YZrCl2 (R3m)

The starting structure is that of YCl (R-3m), with 1/2 of the Y replaced by Zr in one ordered arrangement.

Method
The geometry is from PBE+D3(BJ) (420 eV cutoff) under symmetry constraints. Values from r2SCAN+D3(BJ) follow a separate relaxation.

Computing times, on virtual CPUs of a shared Intel Xeon (Granite Rapids) server
Method | k-points | One run
PBE+D3(BJ) | 12×12×12 | 2.6 min on 1 CPU
r2SCAN+D3(BJ) | 12×12×12 | 2 min on 2 CPUs
One run is the wall time to compute the 4-atom cell from scratch, at fixed geometry with those k-points, plus any analysis of its bands, orbitals and charges, which differs between methods.

The density of states is a broadened average over interpolated bands, and can be 20% or more from the value at the Fermi level itself. The Fermi velocity is from interpolated bands, which at times puts it 10 to 20% too low.

Structure
The crystal is trigonal (R3m). Its primitive cell in extended XYZ format, in Å:
4
Lattice="-3.5329 0 0 1.7665 -3.0596 0 1.7665 1.0199 9.1026" pbc="T T T"
Cl 1.766 -1.02 7.628
Cl -1.766 -1.02 1.543
Y 0 0 5.811
Zr 0 -2.04 3.224

Properties
Property | PBE+D3(BJ) | r2SCAN+D3(BJ)
Formation energy (eV/atom) | −1.438 | −1.623
Volume per atom (Å³) | 24.60 | 24.97
Density of states at E_F (states/eV per atom) | 0.92 | 0.78
Highest phonon at Γ (cm⁻¹) | 303 | n/a
Mean Fermi velocity (10⁵ m/s) | 1.0 | 1.1

It has no band gap in PBE+D3(BJ), and the states at the Fermi level are mainly Y d and Zr d.

Stability
At 0 K, PBE+D3(BJ) finds no imaginary vibration at the zone centre.